Computed properties of ZnHg5Te6 (P31m)

ZnHg5Te6 was modelled from ZnTe (P63mc) by replacing 83.3% of the Zn by Cd in an ordered pattern, then replacing Cd by Hg.

How was it computed?
Structure relaxed by r2SCAN in the program VASP. Relaxed separately: PBEsol (GPAW) and the machine-learned potential PET-OMAD-S.

Computing times, on virtual CPUs of a shared server
Method | k-points | One run
r2SCAN (VASP) | 4×4×4 | not given
r2SCAN (GPAW) | 4×4×4 | 4.1 min on 8 CPUs
PBEsol (GPAW) | 4×4×4 | 2.3 min on 6 CPUs
rSCAN (GPAW) | 4×4×4 | 4.4 min on 8 CPUs
PET-OMAD-S | n/a | under 1 s on 1 CPU
One run is the wall time to compute the 12-atom cell from scratch, at fixed geometry with those k-points, plus any analysis of its bands, orbitals and charges, which differs between methods.

What does the calculation predict?
Property | r2SCAN | PBEsol | PET-OMAD-S
Formation energy (eV/atom) | −0.245 | −0.199 | −0.175
Volume per atom (Å³) | 34.32 | 33.30 | 33.39
Bulk modulus (GPa) | n/a | n/a | 43

It has no band gap in r2SCAN.

What is known of its stability?
At 0 K, PET-OMAD-S finds no imaginary vibration at the zone centre.

Where are the atoms?
Trigonal, P31m (No. 157), with a = 7.941 Å, c = 7.541 Å
Hg 3c (0, 0.3264, 0.003), 2b (1/3, 2/3, 0.500)
Zn 1a (0, 0, 0.496)
Te 3c (0, 0.3164, 0.380), 2b (1/3, 2/3, 0.878), 1a (0, 0, 0.850)

Zn has 4 Te at 2.66 to 2.67 Å; Hg has 4 Te at 2.83 to 2.87 Å.